Relaxed structures: ZrVSi

In ZrVSi, every Si atom was replaced by Ga, Ge or Sn. Each began in the structure of ZrVSi, and the atoms and the lattice relaxed within its symmetry.

ZrVSi (P4/nmm), relaxed in HSE06 (our DFT code):
{"group": "P4/nmm", "origin": 2, "cell": {"a": 3.661, "c": 7.216}, "sites": [["Si", "2c", 0.25, 0.25, 0.2425], ["V", "2a", 0.25, 0.75, 0], ["Zr", "2c", 0.25, 0.25, 0.64]]}

ZrVSi (P4/nmm), relaxed in HISS+SOC (our DFT code):
{"group": "P4/nmm", "origin": 2, "cell": {"a": 3.654, "c": 7.204}, "sites": [["Si", "2c", 0.25, 0.25, 0.2414], ["V", "2a", 0.25, 0.75, 0], ["Zr", "2c", 0.25, 0.25, 0.6403]]}

ZrVSi (P4/nmm), relaxed in LDA (CP2K):
{"group": "P4/nmm", "origin": 2, "cell": {"a": 3.617, "c": 7.134}, "sites": [["Si", "2c", 0.25, 0.25, 0.2458], ["V", "2a", 0.25, 0.75, 0], ["Zr", "2c", 0.25, 0.25, 0.6403]]}

ZrVGa (P4/nmm), relaxed in r2SCAN (our DFT code):
{"group": "P4/nmm", "origin": 2, "cell": {"a": 3.741, "c": 7.367}, "sites": [["Ga", "2c", 0.25, 0.25, 0.2509], ["V", "2a", 0.25, 0.75, 0], ["Zr", "2c", 0.25, 0.25, 0.6464]]}

ZrVGa (P4/nmm), relaxed in PBEsol (our DFT code):
{"group": "P4/nmm", "origin": 2, "cell": {"a": 3.706, "c": 7.32}, "sites": [["Ga", "2c", 0.25, 0.25, 0.2512], ["V", "2a", 0.25, 0.75, 0], ["Zr", "2c", 0.25, 0.25, 0.6443]]}

ZrVGa (P4/nmm), relaxed in OFR2 (VASP):
{"group": "P4/nmm", "origin": 2, "cell": {"a": 3.721, "c": 7.314}, "sites": [["Ga", "2c", 0.25, 0.25, 0.2514], ["V", "2a", 0.25, 0.75, 0], ["Zr", "2c", 0.25, 0.25, 0.6461]]}

ZrVGa (P4/nmm), relaxed in HSE06 (our DFT code):
{"group": "P4/nmm", "origin": 2, "cell": {"a": 3.735, "c": 7.353}, "sites": [["Ga", "2c", 0.25, 0.25, 0.2511], ["V", "2a", 0.25, 0.75, 0], ["Zr", "2c", 0.25, 0.25, 0.6488]]}

ZrVGe (P4/nmm), relaxed in OFR2 (VASP):
{"group": "P4/nmm", "origin": 2, "cell": {"a": 3.695, "c": 7.291}, "sites": [["Ge", "2c", 0.25, 0.25, 0.2473], ["V", "2a", 0.25, 0.75, 0], ["Zr", "2c", 0.25, 0.25, 0.6395]]}

ZrVGe (P4/nmm), relaxed in HSE06 (our DFT code):
{"group": "P4/nmm", "origin": 2, "cell": {"a": 3.697, "c": 7.314}, "sites": [["Ge", "2c", 0.25, 0.25, 0.2451], ["V", "2a", 0.25, 0.75, 0], ["Zr", "2c", 0.25, 0.25, 0.639]]}

ZrVSn (P4/nmm), relaxed in OFR2 (VASP):
{"group": "P4/nmm", "origin": 2, "cell": {"a": 3.87, "c": 7.688}, "sites": [["Sn", "2c", 0.25, 0.25, 0.2493], ["V", "2a", 0.25, 0.75, 0], ["Zr", "2c", 0.25, 0.25, 0.6355]]}

ZrVSn (P4/nmm), relaxed in HSE06 (our DFT code):
{"group": "P4/nmm", "origin": 2, "cell": {"a": 3.868, "c": 7.728}, "sites": [["Sn", "2c", 0.25, 0.25, 0.2479], ["V", "2a", 0.25, 0.75, 0], ["Zr", "2c", 0.25, 0.25, 0.634]]}

ZrVSn (P4/nmm), relaxed in HISS+SOC (our DFT code):
{"group": "P4/nmm", "origin": 2, "cell": {"a": 3.858, "c": 7.717}, "sites": [["Sn", "2c", 0.25, 0.25, 0.2476], ["V", "2a", 0.25, 0.75, 0], ["Zr", "2c", 0.25, 0.25, 0.634]]}

ZrVSn (P4/nmm), relaxed in LDA (CP2K):
{"group": "P4/nmm", "origin": 2, "cell": {"a": 3.82, "c": 7.613}, "sites": [["Sn", "2c", 0.25, 0.25, 0.2496], ["V", "2a", 0.25, 0.75, 0], ["Zr", "2c", 0.25, 0.25, 0.6347]]}

ZrVGa (P4/nmm), held on the lattice of ZrVSi, relaxed in r2SCAN (our DFT code):
{"group": "P4/nmm", "origin": 2, "cell": {"a": 3.679, "c": 7.231}, "sites": [["Ga", "2c", 0.25, 0.25, 0.2517], ["V", "2a", 0.25, 0.75, 0], ["Zr", "2c", 0.25, 0.25, 0.6451]]}

ZrVGa (P4/nmm), held on the lattice of ZrVSi, relaxed in PBEsol (our DFT code):
{"group": "P4/nmm", "origin": 2, "cell": {"a": 3.648, "c": 7.181}, "sites": [["Ga", "2c", 0.25, 0.25, 0.2522], ["V", "2a", 0.25, 0.75, 0], ["Zr", "2c", 0.25, 0.25, 0.6434]]}

ZrVGa (P4/nmm), held on the lattice of ZrVSi, relaxed in OFR2 (VASP):
{"group": "P4/nmm", "origin": 2, "cell": {"a": 3.662, "c": 7.196}, "sites": [["Ga", "2c", 0.25, 0.25, 0.2522], ["V", "2a", 0.25, 0.75, 0], ["Zr", "2c", 0.25, 0.25, 0.6447]]}

ZrVGa (P4/nmm), held on the lattice of ZrVSi, relaxed in HSE06 (our DFT code):
{"group": "P4/nmm", "origin": 2, "cell": {"a": 3.661, "c": 7.215}, "sites": [["Ga", "2c", 0.25, 0.25, 0.2518], ["V", "2a", 0.25, 0.75, 0], ["Zr", "2c", 0.25, 0.25, 0.6466]]}
